Relaxed structures: ZnSiN2

In ZnSiN2, one N atom in 14 (next to 1 Si) was replaced by C, O or S. All runs used one cell of 28 atoms, in which the atoms and the lattice relaxed.

C substituting for N (next to 1 Si) in ZnSiN2 (R3m), 1 in 14, spin-polarized, relaxed in PBE (VASP):
{"group": "R3", "cell": {"a": 8.154, "c": 15.799}, "sites": [["C", "3a", 0, 0, 0.923], ["N", "3a", 0, 0, 0.4058], ["N", "9b", 0.0481, 0.2412, 0.0742], ["N", "9b", 0.0481, 0.2369, 0.5934], ["N", "9b", 0.1411, 0.7141, 0.405], ["N", "9b", 0.144, 0.7141, 0.9262], ["Si", "3a", 0, 0, 0.0332], ["Si", "9b", 0.0476, 0.2382, 0.699], ["Si", "9b", 0.1431, 0.7149, 0.0318], ["Zn", "3a", 0, 0, 0.5411], ["Zn", "9b", 0.0478, 0.2399, 0.2088], ["Zn", "9b", 0.1425, 0.7139, 0.5416]]}

O substituting for N (next to 1 Si) in ZnSiN2 (R3m), 1 in 14, relaxed in PBE (VASP):
{"group": "R3", "cell": {"a": 8.193, "c": 15.696}, "sites": [["N", "3a", 0, 0, 0.5947], ["N", "9b", 0.0483, 0.811, 0.2609], ["N", "9b", 0.0514, 0.8097, 0.7407], ["N", "9b", 0.1416, 0.426, 0.0742], ["N", "9b", 0.1444, 0.4305, 0.5944], ["O", "3a", 0, 0, 0.0674], ["Si", "3a", 0, 0, 0.9623], ["Si", "9b", 0.048, 0.81, 0.6344], ["Si", "9b", 0.1433, 0.428, 0.9678], ["Zn", "3a", 0, 0, 0.4577], ["Zn", "9b", 0.0498, 0.8022, 0.128], ["Zn", "9b", 0.1453, 0.4288, 0.4578]]}

S substituting for N (next to 1 Si) in ZnSiN2 (R3m), 1 in 14, relaxed in PBE (VASP):
{"group": "R3", "cell": {"a": 8.303, "c": 15.856}, "sites": [["N", "3a", 0, 0, 0.5943], ["N", "9b", 0.0445, 0.8104, 0.74], ["N", "9b", 0.0477, 0.8071, 0.2621], ["N", "9b", 0.1401, 0.4257, 0.5927], ["N", "9b", 0.1425, 0.4322, 0.0725], ["S", "3a", 0, 0, 0.0848], ["Si", "3a", 0, 0, 0.9518], ["Si", "9b", 0.0466, 0.8106, 0.6347], ["Si", "9b", 0.1428, 0.4291, 0.9672], ["Zn", "3a", 0, 0, 0.4572], ["Zn", "9b", 0.0544, 0.6101, 0.798], ["Zn", "9b", 0.1389, 0.4295, 0.4556]]}
